Relaxed structures: Ti2NiZn5

In Ti2NiZn5, every Zn atom was replaced by Li or Cd. Each began in the structure of Ti2NiZn5, and the atoms and the lattice relaxed within its symmetry.

Ti2NiZn5 (I4/mmm), relaxed in HISS:
{"group": "I4/mmm", "cell": {"a": 3.848, "c": 15.191}, "sites": [["Ni", "2a", 0, 0, 0], ["Ti", "4e", 0, 0, 0.244], ["Zn", "2b", 0, 0, 0.5], ["Zn", "8g", 0, 0.5, 0.1163]]}

Ti2NiLi5 (I4/mmm), unstable to distortion according to a learned potential, relaxed in PBEsol:
{"group": "I4/mmm", "cell": {"a": 3.656, "c": 17.67}, "sites": [["Li", "2b", 0, 0, 0.5], ["Li", "8g", 0, 0.5, 0.1103], ["Ni", "2a", 0, 0, 0], ["Ti", "4e", 0, 0, 0.2481]]}

Ti2NiLi5 (I4/mmm), unstable to distortion according to a learned potential, relaxed in r2SCAN+rVV10:
{"group": "I4/mmm", "cell": {"a": 3.682, "c": 17.778}, "sites": [["Li", "2b", 0, 0, 0.5], ["Li", "8g", 0, 0.5, 0.1097], ["Ni", "2a", 0, 0, 0], ["Ti", "4e", 0, 0, 0.2475]]}

Ti2NiLi5 (I4/mmm), unstable to distortion according to a learned potential, relaxed in HISS:
{"group": "I4/mmm", "cell": {"a": 3.708, "c": 18.004}, "sites": [["Li", "2b", 0, 0, 0.5], ["Li", "8g", 0, 0.5, 0.1099], ["Ni", "2a", 0, 0, 0], ["Ti", "4e", 0, 0, 0.2477]]}

Ti2NiLi5 (I4/mmm), unstable to distortion according to a learned potential, relaxed in HSE06:
{"group": "I4/mmm", "cell": {"a": 3.69, "c": 17.936}, "sites": [["Li", "2b", 0, 0, 0.5], ["Li", "8g", 0, 0.5, 0.11], ["Ni", "2a", 0, 0, 0], ["Ti", "4e", 0, 0, 0.2491]]}

Ti2NiCd5 (I4/mmm), relaxed in PBEsol:
{"group": "I4/mmm", "cell": {"a": 4.106, "c": 16.564}, "sites": [["Cd", "2b", 0, 0, 0.5], ["Cd", "8g", 0, 0.5, 0.1218], ["Ni", "2a", 0, 0, 0], ["Ti", "4e", 0, 0, 0.2468]]}

Ti2NiCd5 (I4/mmm), relaxed in r2SCAN+rVV10:
{"group": "I4/mmm", "cell": {"a": 4.121, "c": 16.649}, "sites": [["Cd", "2b", 0, 0, 0.5], ["Cd", "8g", 0, 0.5, 0.1214], ["Ni", "2a", 0, 0, 0], ["Ti", "4e", 0, 0, 0.2464]]}

Ti2NiCd5 (I4/mmm), relaxed in HISS:
{"group": "I4/mmm", "cell": {"a": 4.124, "c": 16.987}, "sites": [["Cd", "2b", 0, 0, 0.5], ["Cd", "8g", 0, 0.5, 0.1217], ["Ni", "2a", 0, 0, 0], ["Ti", "4e", 0, 0, 0.2476]]}

Ti2NiCd5 (I4/mmm), relaxed in HSE06:
{"group": "I4/mmm", "cell": {"a": 4.131, "c": 17.0}, "sites": [["Cd", "2b", 0, 0, 0.5], ["Cd", "8g", 0, 0.5, 0.1223], ["Ni", "2a", 0, 0, 0], ["Ti", "4e", 0, 0, 0.2467]]}

Ti2NiLi5 (I4/mmm), held on the lattice of Ti2NiZn5, relaxed in r2SCAN:
{"group": "I4/mmm", "cell": {"a": 3.873, "c": 14.788}, "sites": [["Li", "2b", 0, 0, 0.5], ["Li", "8g", 0, 0.5, 0.1053], ["Ni", "2a", 0, 0, 0], ["Ti", "4e", 0, 0, 0.2425]]}

Ti2NiLi5 (I4/mmm), held on the lattice of Ti2NiZn5, relaxed in PBEsol:
{"group": "I4/mmm", "cell": {"a": 3.834, "c": 14.823}, "sites": [["Li", "2b", 0, 0, 0.5], ["Li", "8g", 0, 0.5, 0.1062], ["Ni", "2a", 0, 0, 0], ["Ti", "4e", 0, 0, 0.243]]}

Ti2NiLi5 (I4/mmm), held on the lattice of Ti2NiZn5, relaxed in r2SCAN+rVV10:
{"group": "I4/mmm", "cell": {"a": 3.86, "c": 14.717}, "sites": [["Li", "2b", 0, 0, 0.5], ["Li", "8g", 0, 0.5, 0.1052], ["Ni", "2a", 0, 0, 0], ["Ti", "4e", 0, 0, 0.2422]]}

Ti2NiLi5 (I4/mmm), held on the lattice of Ti2NiZn5, relaxed in HISS:
{"group": "I4/mmm", "cell": {"a": 3.848, "c": 15.19}, "sites": [["Li", "2b", 0, 0, 0.5], ["Li", "8g", 0, 0.5, 0.1052], ["Ni", "2a", 0, 0, 0], ["Ti", "4e", 0, 0, 0.2415]]}

Ti2NiLi5 (I4/mmm), held on the lattice of Ti2NiZn5, relaxed in HSE06:
{"group": "I4/mmm", "cell": {"a": 3.865, "c": 15.228}, "sites": [["Li", "2b", 0, 0, 0.5], ["Li", "8g", 0, 0.5, 0.1058], ["Ni", "2a", 0, 0, 0], ["Ti", "4e", 0, 0, 0.2411]]}
